Relaxed structures: Pd4Ni

In Pd4Ni, every Pd atom was replaced by Cu, Pt or Au. Each began in the structure of Pd4Ni, and the atoms and the lattice relaxed within its symmetry.

Pd4Ni (I4/mmm), spin-polarized, relaxed in LDA (our DFT code):
{"group": "I4/mmm", "cell": {"a": 2.685, "c": 18.579}, "sites": [["Ni", "2a", 0, 0, 0], ["Pd", "4e", 0, 0, 0.197], ["Pd", "4e", 0, 0, 0.4093]]}

Cu4Ni (I4/mmm), relaxed in PBEsol (VASP):
{"group": "I4/mmm", "cell": {"a": 2.508, "c": 17.675}, "sites": [["Cu", "4e", 0, 0, 0.1992], ["Cu", "4e", 0, 0, 0.4025], ["Ni", "2a", 0, 0, 0]]}

Cu4Ni (I4/mmm), relaxed in LDA (our DFT code):
{"group": "I4/mmm", "cell": {"a": 2.474, "c": 17.445}, "sites": [["Cu", "4e", 0, 0, 0.1992], ["Cu", "4e", 0, 0, 0.4023], ["Ni", "2a", 0, 0, 0]]}

Pt4Ni (I4/mmm), spin-polarized, relaxed in r2SCAN (our DFT code):
{"group": "I4/mmm", "cell": {"a": 2.753, "c": 19.069}, "sites": [["Ni", "2a", 0, 0, 0], ["Pt", "4e", 0, 0, 0.1972], ["Pt", "4e", 0, 0, 0.4098]]}

Pt4Ni (I4/mmm), spin-polarized, relaxed in PBEsol (VASP):
{"group": "I4/mmm", "cell": {"a": 2.74, "c": 18.816}, "sites": [["Ni", "2a", 0, 0, 0], ["Pt", "4e", 0, 0, 0.197], ["Pt", "4e", 0, 0, 0.4094]]}

Pt4Ni (I4/mmm), spin-polarized, relaxed in LDA (our DFT code):
{"group": "I4/mmm", "cell": {"a": 2.725, "c": 18.619}, "sites": [["Ni", "2a", 0, 0, 0], ["Pt", "4e", 0, 0, 0.1968], ["Pt", "4e", 0, 0, 0.4099]]}

Au4Ni (I4/mmm), relaxed in LDA (our DFT code):
{"group": "I4/mmm", "cell": {"a": 2.866, "c": 18.553}, "sites": [["Au", "4e", 0, 0, 0.1956], ["Au", "4e", 0, 0, 0.4131], ["Ni", "2a", 0, 0, 0]]}

Au4Ni (I4/mmm), held on the lattice of Pd4Ni, relaxed in r2SCAN (our DFT code):
{"group": "I4/mmm", "cell": {"a": 2.742, "c": 18.827}, "sites": [["Au", "4e", 0, 0, 0.1959], ["Au", "4e", 0, 0, 0.4125], ["Ni", "2a", 0, 0, 0]]}

Au4Ni (I4/mmm), held on the lattice of Pd4Ni, relaxed in PBEsol (VASP):
{"group": "I4/mmm", "cell": {"a": 2.711, "c": 18.761}, "sites": [["Au", "4e", 0, 0, 0.196], ["Au", "4e", 0, 0, 0.4119], ["Ni", "2a", 0, 0, 0]]}

Au4Ni (I4/mmm), held on the lattice of Pd4Ni, relaxed in LDA (our DFT code):
{"group": "I4/mmm", "cell": {"a": 2.685, "c": 18.579}, "sites": [["Au", "4e", 0, 0, 0.196], ["Au", "4e", 0, 0, 0.4121], ["Ni", "2a", 0, 0, 0]]}
